Relaxed structures: WCo3

The amount of Ga in WCo3 was varied, by putting it in place of one Co atom in cells of 24, 16 and 8 atoms. In each cell the atoms and the lattice relaxed.

Ga substituting for Co in WCo3 (P63/mmc), 5.56% Ga, spin-polarized, relaxed in PBEsol:
24
Lattice="2.5466 -4.3647 -4.0659 -5.0918 0 -4.065 2.5466 4.3647 -4.0659" pbc="T T T"
Co 0.008 -1.411 -9.141
Co -1.216 0.708 -9.138
Co 1.232 0.738 -9.148
W -0.003 -2.967 -7.187
Co -2.545 -2.943 -7.115
Co -1.25 -0.735 -7.124
Co 1.25 -0.732 -7.13
Co 3.869 -0.706 -7.125
W -2.545 1.445 -7.115
Co 0.004 1.403 -7.107
Co -1.321 3.659 -7.105
W 2.551 1.397 -7.043
Co 1.316 -3.626 -5.082
W -2.627 -1.453 -5.071
W 2.629 -1.453 -5.093
Ga 0.001 -1.334 -5.082
Co -3.874 0.708 -5.091
Co -1.258 0.739 -5.092
Co 1.259 0.739 -5.072
W 0.001 2.935 -5.082
Co 2.54 2.954 -5.089
Co -0.003 1.403 -3.057
Co -1.248 -0.732 -3.034
Co 1.251 -0.735 -3.04

Ga substituting for Co in WCo3 (P63/mmc), 5.56% Ga, spin-polarized, relaxed in r2SCAN (doubtful):
24
Lattice="2.5499 -4.3632 -4.1327 -5.1036 0 -4.1351 2.5499 4.3632 -4.1327" pbc="T T T"
Co 0.005 -1.415 -9.301
Co -1.24 0.725 -9.298
Co 1.233 0.737 -9.302
W -0.004 -2.97 -7.292
Co 1.252 -0.744 -7.25
Co -2.553 -2.948 -7.234
Co -1.253 -0.742 -7.249
Co 3.863 -0.728 -7.237
W -2.553 1.423 -7.234
Co -0.001 1.41 -7.226
W 2.55 1.393 -7.175
Co -1.316 3.635 -7.229
Co 1.313 -3.626 -5.165
W -2.631 -1.443 -5.164
W 2.627 -1.443 -5.169
Ga -0.002 -1.325 -5.167
Co -3.867 0.725 -5.171
Co -1.275 0.759 -5.177
Co 1.272 0.759 -5.157
W -0.002 2.945 -5.167
Co 2.542 2.949 -5.166
Co -1.256 -0.744 -3.083
Co 1.25 -0.742 -3.085
Co -0.002 1.41 -3.108

Ga substituting for Co in WCo3 (P63/mmc), 8.33% Ga, spin-polarized, relaxed in PBEsol:
16
Lattice="5.1195 0 0 -2.5597 4.3631 0 0 0 8.1533" pbc="T T T"
W 2.56 1.394 0.945
Co 0 1.406 1.021
Co -1.312 3.626 1.001
Co 1.312 3.626 1.001
Co 1.268 0.788 3.057
Co 3.852 0.788 3.057
W 0 2.932 3.057
Ga 2.56 3.077 3.057
Co 0 1.406 5.094
Co -1.312 3.626 5.114
Co 1.312 3.626 5.114
W 2.56 1.394 5.17
Co 1.232 0.696 7.134
Co 3.888 0.696 7.134
W 0 2.9 7.134
Co 2.56 2.922 7.134

Ga substituting for Co in WCo3 (P63/mmc), 16.7% Ga, spin-polarized, relaxed in PBEsol:
8
Lattice="0 0 4.1177 5.1616 0 0 -2.5808 4.3882 0" pbc="T T T"
Co 0 1.405 1.029
W 2.581 1.356 1.029
Co -1.297 3.608 1.029
Co 1.297 3.608 1.029
Co 1.278 0.771 3.088
Co 3.884 0.771 3.088
W 0 2.922 3.088
Ga 2.581 3.112 3.088

Ga substituting for Co in WCo3 (P63/mmc), 16.7% Ga, spin-polarized, relaxed in r2SCAN (doubtful):
8
Lattice="0 0 4.1497 5.3196 0 0 -2.6598 4.3832 0" pbc="T T T"
W 2.66 1.268 1.037
Co 0 1.416 1.037
Co -1.377 3.574 1.037
Co 1.377 3.574 1.037
Co 1.302 0.804 3.112
Co 4.018 0.804 3.112
W 0 3.02 3.112
Ga 2.66 3.072 3.112
